Monoclinic ZrTeSe2 from first principles

This crystal was modelled from ZrS3 (P21/m) by replacing 33.3% of the S by Te in an ordered pattern, then replacing S by Se.

How was it computed?
The geometry is from r2SCAN+D3(BJ) (VASP, 450 eV cutoff) under symmetry constraints. Single-point runs followed with the hybrid HSE06+D3(BJ) (VASP). Values from rev-vdW-DF2 (VASP) follow a separate relaxation.

Computing times, on virtual CPUs of a shared Intel Xeon server
Method | k-points | One run
r2SCAN+D3(BJ) (VASP) | 7×10×4 | not given
r2SCAN+D3(BJ) (GPAW) | 7×10×4 | 5 min on 8 CPUs
rev-vdW-DF2 (VASP) | 7×10×4 | not given
MS-B86bl (VASP) | 7×10×4 | not given
r2SCAN (GPAW) | 7×10×4 | 4.8 min on 8 CPUs
HSE06+D3(BJ) (VASP) | 6×8×4 | not given
One run is the wall time to compute the 8-atom cell from scratch, at fixed geometry with those k-points, plus any analysis of its bands, orbitals and charges, which differs between methods. HSE06+D3(BJ) (VASP) takes its exact exchange from every second k-point along each axis.

HSE06+D3(BJ) tends to make a metal's bands too wide and its moments too large, so a GGA is often nearer to measurement. The density of states is a broadened average over interpolated bands, and can be 20% or more from the value at the Fermi level itself.

Where are the atoms?
Monoclinic, Pm (No. 6), with a = 5.581 Å, b = 3.837 Å, c = 9.753 Å, β = 97.6°
Se 1b (0.041, 1/2, 0.827), 1a (0.942, 0, 0.187), 1b (0.620, 1/2, 0.831), 1b (0.738, 1/2, 0.453)
Te 1a (0.393, 0, 0.143), 1a (0.267, 0, 0.561)
Zr 1b (0.209, 1/2, 0.335), 1a (0.790, 0, 0.663)

What does the calculation predict?
Property | Method and value
Formation energy (eV/atom) | r2SCAN+D3(BJ) gives −1.082, rev-vdW-DF2 gives −0.946
Volume per atom (Å³) | r2SCAN+D3(BJ) gives 25.87, rev-vdW-DF2 gives 25.44
Density of states at E_F (states/eV per atom) | r2SCAN+D3(BJ) gives 0.12, HSE06+D3(BJ) gives 0.05, rev-vdW-DF2 gives 0.22

It has no band gap in r2SCAN+D3(BJ), and the states at the Fermi level are mainly Te p and Se p. It has none in HSE06+D3(BJ) either.